Crystal record: VSn3S4Se4 (P-3m1)

The starting structure is that of SnS2 (P-3m1), with 1/2 of the S replaced by Se and 1/4 of the Sn replaced by V in one ordered arrangement.

The geometry is from PBE+D3(BJ) (GPAW, 550 eV cutoff) under symmetry constraints.

Computing times, on virtual CPUs of a shared server
Method | k-points | One run
PBE+D3(BJ) (GPAW) | 10×10×2 | 4.7 min on 8 CPUs
One run is the wall time to compute the 12-atom cell from scratch, at fixed geometry with those k-points, plus any analysis of its bands, orbitals and charges, which differs between methods.

A machine-learned potential finds that this structure, once disturbed, distorts and gains at least 7 meV per atom. The density of states is a broadened average over interpolated bands, and can be 20% or more from the value at the Fermi level itself. The formation energy's elemental references include the S8 molecule. The spins were started parallel, and another order may lie lower. The k-mesh alone can make changes of about 3% in the density of states, so its trend here is hardly resolved.

The crystal is trigonal (P-3m1). Its primitive cell in fractional coordinates:
a, b, c = 3.656, 3.656, 23.227 Å; α, β, γ = 90°, 90°, 120°
S 0.3333 0.6667 0.0637
S 0.6667 0.3333 0.1852
S 0.3333 0.6667 0.8148
S 0.6667 0.3333 0.9363
V 0 0 0.5
Se 0.3333 0.6667 0.3201
Se 0.6667 0.3333 0.4386
Se 0.3333 0.6667 0.5614
Se 0.6667 0.3333 0.6799
Sn 0 0 0
Sn 0 0 0.2492
Sn 0 0 0.7508

Method | Formation energy (eV/atom) | Spin moment per atom (μB) | Volume per atom (Å³) | Density of states within 0.4 eV of E_F (states/eV per atom)
PBE+D3(BJ) | −0.497 | 0.09 | 22.41 | 0.25

It has no band gap in PBE+D3(BJ), and the states at the Fermi level are mainly V d and Se p.